Triclinic Li4H16PN3C4O12 from first principles

Li4H16PN3C4O12 was derived from LiH4PCO3 (P21/c) by replacing 75% of the P by As in an ordered pattern, then replacing As by N. The last HSE06+D3 run on this cell left a force of 0.09 eV/Å, so it isn't at rest in the electronic state that this run found.

HSE06+D3: hybrid DFT (VASP), gave the structure
r2SCAN+D3(BJ): meta-GGA DFT (our DFT code), relaxed for itself

Computing times, on virtual CPUs of a shared AMD EPYC server
Method | k-points | One run
HSE06+D3 (VASP) | 2×3×2 | not given
r2SCAN+D3(BJ) (our DFT code) | 2×4×2 | 67 s on 1 CPU
r2SCAN+rVV10 (our DFT code) | 2×4×2 | 51 s on 1 CPU
HISS (our DFT code) | 1×3×1 | 83 s on 1 CPU
One run is the wall time to compute the 40-atom cell from scratch, at fixed geometry with those k-points, plus any analysis of its bands, orbitals and charges, which differs between methods. Semilocal runs correct the energies, forces and stresses of HSE06+D3 (VASP) for a coarse k-mesh, and a single run's time leaves them out.

The formation energy's elemental references include diamond-cubic C and orthorhombic P. HSE06+D3 (VASP): In tests on layered crystals, this functional mostly had a layer's own lattice within 1%, but put the layers 2 to 3% too far apart. The HSE06+D3 k-mesh is coarse, which can put its gap about 0.1 eV off.

The crystal is triclinic (P1). Its primitive cell in extended XYZ format, in Å:
40
Lattice="0.0145 -1.0053 8.7276 4.3425 -0.0569 -0.0099 -0.1207 9.2982 0.0394" pbc="T T T"
H 2.936 8.975 2.398
H 0.915 3.9 6.265
H 1.445 -0.473 6.374
H 3.384 4.338 2.371
H -0.003 1.728 0.964
H 2.237 1.857 7.718
H 3.977 6.345 8.111
H 2.034 6.39 0.945
H 1.621 2 1.658
H 3.859 1.615 6.992
H 2.392 6.177 7.332
H 0.432 6.636 1.706
H 1.301 0.569 0.601
H 3.528 3.048 8.032
H 2.738 7.57 8.405
H 0.728 5.213 0.639
Li 0.557 2.884 4.169
Li 2.67 0.771 4.42
Li 3.756 5.319 4.476
Li 1.521 7.5 4.179
C 0.898 1.253 1.341
C 3.119 2.344 7.314
C 3.147 6.889 7.661
C 1.157 5.904 1.358
O 3.852 8.684 2.123
O 1.826 4.141 6.595
O 0.536 -0.402 6.816
O 2.476 4.104 2.029
O 1.6 -0.158 3.053
O 3.768 3.715 5.554
O 2.586 8.54 5.62
O 0.539 4.494 3.095
O 4.246 1.188 3.423
O 2.035 2.337 5.259
O 0.095 6.933 5.3
O 2.261 5.896 3.396
N 0.517 0.467 2.541
N 2.698 3.113 6.114
N 1.597 5.121 2.539
P 3.747 7.792 6.256

Band gap (eV): HSE06+D3 gives 7.10, r2SCAN+D3(BJ) gives 5.78
Formation energy (eV/atom): r2SCAN+D3(BJ) gives −0.778
Volume per atom (Å³): HSE06+D3 gives 8.81, r2SCAN+D3(BJ) gives 8.91
Harmonic-mean electron mass (m_e): r2SCAN+D3(BJ) gives 0.738

The machine-learned potential MACE-MPA-0+D3(BJ) disagrees on the volume per atom, giving 9.99 Å³.